Relaxed structures: SrPt3Ga2

In SrPt3Ga2, a fraction x of the Sr atoms was replaced by Ca. Every composition used one cell of 12 atoms with 2 of these sites, and the atoms and the lattice relaxed.

SrPt3Ga2 (P6/mmm), relaxed in PBEsol (our DFT code):
{"group": "P6/mmm", "cell": {"a": 5.626, "c": 3.952}, "sites": [["Ga", "2c", "1/3", "2/3", 0], ["Pt", "3g", 0, 0.5, 0.5], ["Sr", "1a", 0, 0, 0]]}

SrPt3Ga2 (P6/mmm), relaxed in AM05 (VASP):
{"group": "P6/mmm", "cell": {"a": 5.62, "c": 3.951}, "sites": [["Ga", "2c", "1/3", "2/3", 0], ["Pt", "3g", 0, 0.5, 0.5], ["Sr", "1a", 0, 0, 0]]}

SrPt3Ga2 (P6/mmm), relaxed in MS-PBEl (VASP):
{"group": "P6/mmm", "cell": {"a": 5.644, "c": 3.962}, "sites": [["Ga", "2c", "1/3", "2/3", 0], ["Pt", "3g", 0, 0.5, 0.5], ["Sr", "1a", 0, 0, 0]]}

SrPt3Ga2 (P6/mmm), relaxed in r2SCAN+SOC (our DFT code):
{"group": "P6/mmm", "cell": {"a": 5.663, "c": 3.952}, "sites": [["Ga", "2c", "1/3", "2/3", 0], ["Pt", "3g", 0, 0.5, 0.5], ["Sr", "1a", 0, 0, 0]]}

SrPt3Ga2 (P6/mmm), relaxed in HSE12+SOC (our DFT code):
{"group": "P6/mmm", "cell": {"a": 5.66, "c": 3.95}, "sites": [["Ga", "2c", "1/3", "2/3", 0], ["Pt", "3g", 0, 0.5, 0.5], ["Sr", "1a", 0, 0, 0]]}

SrPt3Ga2 (P6/mmm), relaxed in HSE06 (our DFT code):
{"group": "P6/mmm", "cell": {"a": 5.676, "c": 3.956}, "sites": [["Ga", "2c", "1/3", "2/3", 0], ["Pt", "3g", 0, 0.5, 0.5], ["Sr", "1a", 0, 0, 0]]}

SrCaPt6Ga4 (P6/mmm), relaxed in PBEsol (our DFT code):
{"group": "P6/mmm", "cell": {"a": 5.587, "c": 7.9}, "sites": [["Ca", "1a", 0, 0, 0], ["Ga", "2c", "1/3", "2/3", 0], ["Ga", "2d", "1/3", "2/3", 0.5], ["Pt", "6i", 0, 0.5, 0.2489], ["Sr", "1b", 0, 0, 0.5]]}

SrCaPt6Ga4 (P6/mmm), relaxed in AM05 (VASP):
{"group": "P6/mmm", "cell": {"a": 5.58, "c": 7.899}, "sites": [["Ca", "1a", 0, 0, 0], ["Ga", "2c", "1/3", "2/3", 0], ["Ga", "2d", "1/3", "2/3", 0.5], ["Pt", "6i", 0, 0.5, 0.2489], ["Sr", "1b", 0, 0, 0.5]]}

SrCaPt6Ga4 (P6/mmm), relaxed in MS-PBEl (VASP):
{"group": "P6/mmm", "cell": {"a": 5.6, "c": 7.923}, "sites": [["Ca", "1a", 0, 0, 0], ["Ga", "2c", "1/3", "2/3", 0], ["Ga", "2d", "1/3", "2/3", 0.5], ["Pt", "6i", 0, 0.5, 0.2487], ["Sr", "1b", 0, 0, 0.5]]}

SrCaPt6Ga4 (P6/mmm), relaxed in r2SCAN+SOC (our DFT code):
{"group": "P6/mmm", "cell": {"a": 5.618, "c": 7.903}, "sites": [["Ca", "1a", 0, 0, 0], ["Ga", "2c", "1/3", "2/3", 0], ["Ga", "2d", "1/3", "2/3", 0.5], ["Pt", "6i", 0, 0.5, 0.2487], ["Sr", "1b", 0, 0, 0.5]]}

SrCaPt6Ga4 (P6/mmm), relaxed in HSE12+SOC (our DFT code):
{"group": "P6/mmm", "cell": {"a": 5.619, "c": 7.897}, "sites": [["Ca", "1a", 0, 0, 0], ["Ga", "2c", "1/3", "2/3", 0], ["Ga", "2d", "1/3", "2/3", 0.5], ["Pt", "6i", 0, 0.5, 0.2489], ["Sr", "1b", 0, 0, 0.5]]}

SrCaPt6Ga4 (P6/mmm), relaxed in HSE06 (our DFT code):
{"group": "P6/mmm", "cell": {"a": 5.636, "c": 7.906}, "sites": [["Ca", "1a", 0, 0, 0], ["Ga", "2c", "1/3", "2/3", 0], ["Ga", "2d", "1/3", "2/3", 0.5], ["Pt", "6i", 0, 0.5, 0.2489], ["Sr", "1b", 0, 0, 0.5]]}

CaPt3Ga2 (P6/mmm), relaxed in r2SCAN (our DFT code):
{"group": "P6/mmm", "cell": {"a": 5.587, "c": 3.946}, "sites": [["Ca", "1a", 0, 0, 0], ["Ga", "2c", "1/3", "2/3", 0], ["Pt", "3g", 0, 0.5, 0.5]]}

CaPt3Ga2 (P6/mmm), relaxed in PBEsol (our DFT code):
{"group": "P6/mmm", "cell": {"a": 5.546, "c": 3.95}, "sites": [["Ca", "1a", 0, 0, 0], ["Ga", "2c", "1/3", "2/3", 0], ["Pt", "3g", 0, 0.5, 0.5]]}

CaPt3Ga2 (P6/mmm), relaxed in MS-PBEl (VASP):
{"group": "P6/mmm", "cell": {"a": 5.562, "c": 3.958}, "sites": [["Ca", "1a", 0, 0, 0], ["Ga", "2c", "1/3", "2/3", 0], ["Pt", "3g", 0, 0.5, 0.5]]}

CaPt3Ga2 (P6/mmm), relaxed in r2SCAN+SOC (our DFT code):
{"group": "P6/mmm", "cell": {"a": 5.573, "c": 3.951}, "sites": [["Ca", "1a", 0, 0, 0], ["Ga", "2c", "1/3", "2/3", 0], ["Pt", "3g", 0, 0.5, 0.5]]}

CaPt3Ga2 (P6/mmm), relaxed in HSE12+SOC (our DFT code):
{"group": "P6/mmm", "cell": {"a": 5.575, "c": 3.949}, "sites": [["Ca", "1a", 0, 0, 0], ["Ga", "2c", "1/3", "2/3", 0], ["Pt", "3g", 0, 0.5, 0.5]]}

CaPt3Ga2 (P6/mmm), relaxed in HSE06 (our DFT code):
{"group": "P6/mmm", "cell": {"a": 5.595, "c": 3.95}, "sites": [["Ca", "1a", 0, 0, 0], ["Ga", "2c", "1/3", "2/3", 0], ["Pt", "3g", 0, 0.5, 0.5]]}
